Relaxed structures: NaPt3B

In NaPt3B, every Pt atom was replaced by Rh, Pd or Ir. Each began in the structure of NaPt3B, and the atoms and the lattice relaxed within its symmetry.

NaPt3B (P6/mmm), relaxed in LDA (VASP):
{"group": "P6/mmm", "cell": {"a": 5.491, "c": 5.489}, "sites": [["B", "2c", "1/3", "2/3", 0], ["Na", "1a", 0, 0, 0], ["Na", "1b", 0, 0, 0.5], ["Pt", "6i", 0, 0.5, 0.2594]]}

NaPt3B (P6/mmm), relaxed in r2SCAN+SOC (our DFT code):
{"group": "P6/mmm", "cell": {"a": 5.546, "c": 5.527}, "sites": [["B", "2c", "1/3", "2/3", 0], ["Na", "1a", 0, 0, 0], ["Na", "1b", 0, 0, 0.5], ["Pt", "6i", 0, 0.5, 0.2582]]}

NaPt3B (P6/mmm), relaxed in mBEEF (VASP):
{"group": "P6/mmm", "cell": {"a": 5.488, "c": 5.483}, "sites": [["B", "2c", "1/3", "2/3", 0], ["Na", "1a", 0, 0, 0], ["Na", "1b", 0, 0, 0.5], ["Pt", "6i", 0, 0.5, 0.2587]]}

NaPt3B (P6/mmm), relaxed in HSE06 (our DFT code):
{"group": "P6/mmm", "cell": {"a": 5.554, "c": 5.509}, "sites": [["B", "2c", "1/3", "2/3", 0], ["Na", "1a", 0, 0, 0], ["Na", "1b", 0, 0, 0.5], ["Pt", "6i", 0, 0.5, 0.2573]]}

NaRh3B (P6/mmm), unstable to distortion according to a learned potential, relaxed in PBEsol (our DFT code):
{"group": "P6/mmm", "cell": {"a": 5.42, "c": 5.379}, "sites": [["B", "2c", "1/3", "2/3", 0], ["Na", "1a", 0, 0, 0], ["Na", "1b", 0, 0, 0.5], ["Rh", "6i", 0, 0.5, 0.2634]]}

NaRh3B (P6/mmm), unstable to distortion according to a learned potential, relaxed in r2SCAN+SOC (our DFT code):
{"group": "P6/mmm", "cell": {"a": 5.441, "c": 5.411}, "sites": [["B", "2c", "1/3", "2/3", 0], ["Na", "1a", 0, 0, 0], ["Na", "1b", 0, 0, 0.5], ["Rh", "6i", 0, 0.5, 0.2628]]}

NaRh3B (P6/mmm), unstable to distortion according to a learned potential, relaxed in mBEEF (VASP):
{"group": "P6/mmm", "cell": {"a": 5.428, "c": 5.38}, "sites": [["B", "2c", "1/3", "2/3", 0], ["Na", "1a", 0, 0, 0], ["Na", "1b", 0, 0, 0.5], ["Rh", "6i", 0, 0.5, 0.2612]]}

NaRh3B (P6/mmm), unstable to distortion according to a learned potential, relaxed in HSE06 (our DFT code):
{"group": "P6/mmm", "cell": {"a": 5.413, "c": 5.445}, "sites": [["B", "2c", "1/3", "2/3", 0], ["Na", "1a", 0, 0, 0], ["Na", "1b", 0, 0, 0.5], ["Rh", "6i", 0, 0.5, 0.259]]}

NaPd3B (P6/mmm), relaxed in PBEsol (our DFT code):
{"group": "P6/mmm", "cell": {"a": 5.527, "c": 5.472}, "sites": [["B", "2c", "1/3", "2/3", 0], ["Na", "1a", 0, 0, 0], ["Na", "1b", 0, 0, 0.5], ["Pd", "6i", 0, 0.5, 0.2555]]}

NaPd3B (P6/mmm), relaxed in r2SCAN+SOC (our DFT code):
{"group": "P6/mmm", "cell": {"a": 5.558, "c": 5.509}, "sites": [["B", "2c", "1/3", "2/3", 0], ["Na", "1a", 0, 0, 0], ["Na", "1b", 0, 0, 0.5], ["Pd", "6i", 0, 0.5, 0.2547]]}

NaPd3B (P6/mmm), relaxed in mBEEF (VASP):
{"group": "P6/mmm", "cell": {"a": 5.547, "c": 5.485}, "sites": [["B", "2c", "1/3", "2/3", 0], ["Na", "1a", 0, 0, 0], ["Na", "1b", 0, 0, 0.5], ["Pd", "6i", 0, 0.5, 0.2528]]}

NaPd3B (P6/mmm), relaxed in HSE06 (our DFT code):
{"group": "P6/mmm", "cell": {"a": 5.57, "c": 5.507}, "sites": [["B", "2c", "1/3", "2/3", 0], ["Na", "1a", 0, 0, 0], ["Na", "1b", 0, 0, 0.5], ["Pd", "6i", 0, 0.5, 0.2526]]}

NaIr3B (P6/mmm), unstable to distortion according to a learned potential, relaxed in PBEsol (our DFT code):
{"group": "P6/mmm", "cell": {"a": 5.466, "c": 5.4}, "sites": [["B", "2c", "1/3", "2/3", 0], ["Ir", "6i", 0, 0.5, 0.2651], ["Na", "1a", 0, 0, 0], ["Na", "1b", 0, 0, 0.5]]}

NaIr3B (P6/mmm), unstable to distortion according to a learned potential, relaxed in LDA (VASP):
{"group": "P6/mmm", "cell": {"a": 5.441, "c": 5.39}, "sites": [["B", "2c", "1/3", "2/3", 0], ["Ir", "6i", 0, 0.5, 0.2657], ["Na", "1a", 0, 0, 0], ["Na", "1b", 0, 0, 0.5]]}

NaIr3B (P6/mmm), unstable to distortion according to a learned potential, relaxed in r2SCAN+SOC (our DFT code):
{"group": "P6/mmm", "cell": {"a": 5.479, "c": 5.433}, "sites": [["B", "2c", "1/3", "2/3", 0], ["Ir", "6i", 0, 0.5, 0.2646], ["Na", "1a", 0, 0, 0], ["Na", "1b", 0, 0, 0.5]]}

NaIr3B (P6/mmm), unstable to distortion according to a learned potential, relaxed in mBEEF (VASP):
{"group": "P6/mmm", "cell": {"a": 5.431, "c": 5.356}, "sites": [["B", "2c", "1/3", "2/3", 0], ["Ir", "6i", 0, 0.5, 0.2661], ["Na", "1a", 0, 0, 0], ["Na", "1b", 0, 0, 0.5]]}

NaIr3B (P6/mmm), unstable to distortion according to a learned potential, relaxed in HSE06 (our DFT code):
{"group": "P6/mmm", "cell": {"a": 5.469, "c": 5.395}, "sites": [["B", "2c", "1/3", "2/3", 0], ["Ir", "6i", 0, 0.5, 0.2645], ["Na", "1a", 0, 0, 0], ["Na", "1b", 0, 0, 0.5]]}

NaRh3B (P6/mmm), held on the lattice of NaPt3B, relaxed in r2SCAN (our DFT code):
{"group": "P6/mmm", "cell": {"a": 5.552, "c": 5.535}, "sites": [["B", "2c", "1/3", "2/3", 0], ["Na", "1a", 0, 0, 0], ["Na", "1b", 0, 0, 0.5], ["Rh", "6i", 0, 0.5, 0.2594]]}

NaRh3B (P6/mmm), held on the lattice of NaPt3B, relaxed in PBEsol (our DFT code):
{"group": "P6/mmm", "cell": {"a": 5.527, "c": 5.511}, "sites": [["B", "2c", "1/3", "2/3", 0], ["Na", "1a", 0, 0, 0], ["Na", "1b", 0, 0, 0.5], ["Rh", "6i", 0, 0.5, 0.2603]]}

NaRh3B (P6/mmm), held on the lattice of NaPt3B, relaxed in r2SCAN+SOC (our DFT code):
{"group": "P6/mmm", "cell": {"a": 5.546, "c": 5.527}, "sites": [["B", "2c", "1/3", "2/3", 0], ["Na", "1a", 0, 0, 0], ["Na", "1b", 0, 0, 0.5], ["Rh", "6i", 0, 0.5, 0.2596]]}

NaRh3B (P6/mmm), held on the lattice of NaPt3B, relaxed in mBEEF (VASP):
{"group": "P6/mmm", "cell": {"a": 5.487, "c": 5.483}, "sites": [["B", "2c", "1/3", "2/3", 0], ["Na", "1a", 0, 0, 0], ["Na", "1b", 0, 0, 0.5], ["Rh", "6i", 0, 0.5, 0.2592]]}

NaRh3B (P6/mmm), held on the lattice of NaPt3B, relaxed in HSE06 (our DFT code):
{"group": "P6/mmm", "cell": {"a": 5.553, "c": 5.509}, "sites": [["B", "2c", "1/3", "2/3", 0], ["Na", "1a", 0, 0, 0], ["Na", "1b", 0, 0, 0.5], ["Rh", "6i", 0, 0.5, 0.2551]]}
